Relaxed structures: Hf4AlC2Te

In Hf4AlC2Te, every C atom was replaced by B or N. Each began in the structure of Hf4AlC2Te, and the atoms and the lattice relaxed within its symmetry.

Hf4AlC2Te (P-6m2), relaxed in AM05 (VASP):
{"group": "P-6m2", "cell": {"a": 3.344, "c": 13.692}, "sites": [["Al", "1a", 0, 0, 0], ["C", "2i", "2/3", "1/3", 0.2549], ["Hf", "2g", 0, 0, 0.3423], ["Hf", "2h", "1/3", "2/3", 0.1673], ["Te", "1d", "1/3", "2/3", 0.5]]}

Hf4AlC2Te (P-6m2), relaxed in LAK (VASP):
{"group": "P-6m2", "cell": {"a": 3.404, "c": 13.812}, "sites": [["Al", "1a", 0, 0, 0], ["C", "2i", "2/3", "1/3", 0.2552], ["Hf", "2g", 0, 0, 0.3418], ["Hf", "2h", "1/3", "2/3", 0.1665], ["Te", "1d", "1/3", "2/3", 0.5]]}

Hf4AlC2Te (P-6m2), relaxed in TM (VASP):
{"group": "P-6m2", "cell": {"a": 3.352, "c": 13.698}, "sites": [["Al", "1a", 0, 0, 0], ["C", "2i", "2/3", "1/3", 0.2546], ["Hf", "2g", 0, 0, 0.3424], ["Hf", "2h", "1/3", "2/3", 0.1664], ["Te", "1d", "1/3", "2/3", 0.5]]}

Hf4AlB2Te (P-6m2), relaxed in PBEsol (our DFT code):
{"group": "P-6m2", "cell": {"a": 3.458, "c": 13.777}, "sites": [["Al", "1a", 0, 0, 0], ["B", "2i", "2/3", "1/3", 0.2566], ["Hf", "2g", 0, 0, 0.3457], ["Hf", "2h", "1/3", "2/3", 0.1635], ["Te", "1d", "1/3", "2/3", 0.5]]}

Hf4AlB2Te (P-6m2), relaxed in AM05 (VASP):
{"group": "P-6m2", "cell": {"a": 3.449, "c": 13.796}, "sites": [["Al", "1a", 0, 0, 0], ["B", "2i", "2/3", "1/3", 0.2569], ["Hf", "2g", 0, 0, 0.3458], ["Hf", "2h", "1/3", "2/3", 0.1641], ["Te", "1d", "1/3", "2/3", 0.5]]}

Hf4AlB2Te (P-6m2), relaxed in LAK (VASP):
{"group": "P-6m2", "cell": {"a": 3.519, "c": 13.917}, "sites": [["Al", "1a", 0, 0, 0], ["B", "2i", "2/3", "1/3", 0.2567], ["Hf", "2g", 0, 0, 0.344], ["Hf", "2h", "1/3", "2/3", 0.163], ["Te", "1d", "1/3", "2/3", 0.5]]}

Hf4AlB2Te (P-6m2), relaxed in TM (VASP):
{"group": "P-6m2", "cell": {"a": 3.455, "c": 13.795}, "sites": [["Al", "1a", 0, 0, 0], ["B", "2i", "2/3", "1/3", 0.2565], ["Hf", "2g", 0, 0, 0.3455], ["Hf", "2h", "1/3", "2/3", 0.1634], ["Te", "1d", "1/3", "2/3", 0.5]]}

Hf4AlN2Te (P-6m2), relaxed in PBEsol (our DFT code):
{"group": "P-6m2", "cell": {"a": 3.288, "c": 13.646}, "sites": [["Al", "1a", 0, 0, 0], ["Hf", "2g", 0, 0, 0.3412], ["Hf", "2h", "1/3", "2/3", 0.1636], ["N", "2i", "2/3", "1/3", 0.2513], ["Te", "1d", "1/3", "2/3", 0.5]]}

Hf4AlN2Te (P-6m2), relaxed in AM05 (VASP):
{"group": "P-6m2", "cell": {"a": 3.276, "c": 13.652}, "sites": [["Al", "1a", 0, 0, 0], ["Hf", "2g", 0, 0, 0.3412], ["Hf", "2h", "1/3", "2/3", 0.1643], ["N", "2i", "2/3", "1/3", 0.2516], ["Te", "1d", "1/3", "2/3", 0.5]]}

Hf4AlN2Te (P-6m2), relaxed in LAK (VASP):
{"group": "P-6m2", "cell": {"a": 3.33, "c": 13.807}, "sites": [["Al", "1a", 0, 0, 0], ["Hf", "2g", 0, 0, 0.3409], ["Hf", "2h", "1/3", "2/3", 0.1621], ["N", "2i", "2/3", "1/3", 0.2503], ["Te", "1d", "1/3", "2/3", 0.5]]}

Hf4AlN2Te (P-6m2), relaxed in TM (VASP):
{"group": "P-6m2", "cell": {"a": 3.284, "c": 13.688}, "sites": [["Al", "1a", 0, 0, 0], ["Hf", "2g", 0, 0, 0.3417], ["Hf", "2h", "1/3", "2/3", 0.1631], ["N", "2i", "2/3", "1/3", 0.251], ["Te", "1d", "1/3", "2/3", 0.5]]}

Hf4AlB2Te (P-6m2), held on the lattice of Hf4AlC2Te, relaxed in r2SCAN (our DFT code):
{"group": "P-6m2", "cell": {"a": 3.389, "c": 13.717}, "sites": [["Al", "1a", 0, 0, 0], ["B", "2i", "2/3", "1/3", 0.2553], ["Hf", "2g", 0, 0, 0.3447], ["Hf", "2h", "1/3", "2/3", 0.1606], ["Te", "1d", "1/3", "2/3", 0.5]]}

Hf4AlB2Te (P-6m2), held on the lattice of Hf4AlC2Te, relaxed in PBEsol (our DFT code):
{"group": "P-6m2", "cell": {"a": 3.354, "c": 13.683}, "sites": [["Al", "1a", 0, 0, 0], ["B", "2i", "2/3", "1/3", 0.2548], ["Hf", "2g", 0, 0, 0.3451], ["Hf", "2h", "1/3", "2/3", 0.1605], ["Te", "1d", "1/3", "2/3", 0.5]]}

Hf4AlB2Te (P-6m2), held on the lattice of Hf4AlC2Te, relaxed in AM05 (VASP):
{"group": "P-6m2", "cell": {"a": 3.345, "c": 13.692}, "sites": [["Al", "1a", 0, 0, 0], ["B", "2i", "2/3", "1/3", 0.255], ["Hf", "2g", 0, 0, 0.3452], ["Hf", "2h", "1/3", "2/3", 0.161], ["Te", "1d", "1/3", "2/3", 0.5]]}

Hf4AlB2Te (P-6m2), held on the lattice of Hf4AlC2Te, relaxed in LAK (VASP):
{"group": "P-6m2", "cell": {"a": 3.405, "c": 13.811}, "sites": [["Al", "1a", 0, 0, 0], ["B", "2i", "2/3", "1/3", 0.2551], ["Hf", "2g", 0, 0, 0.3437], ["Hf", "2h", "1/3", "2/3", 0.1604], ["Te", "1d", "1/3", "2/3", 0.5]]}

Hf4AlB2Te (P-6m2), held on the lattice of Hf4AlC2Te, relaxed in TM (VASP):
{"group": "P-6m2", "cell": {"a": 3.352, "c": 13.699}, "sites": [["Al", "1a", 0, 0, 0], ["B", "2i", "2/3", "1/3", 0.2548], ["Hf", "2g", 0, 0, 0.3451], ["Hf", "2h", "1/3", "2/3", 0.1605], ["Te", "1d", "1/3", "2/3", 0.5]]}
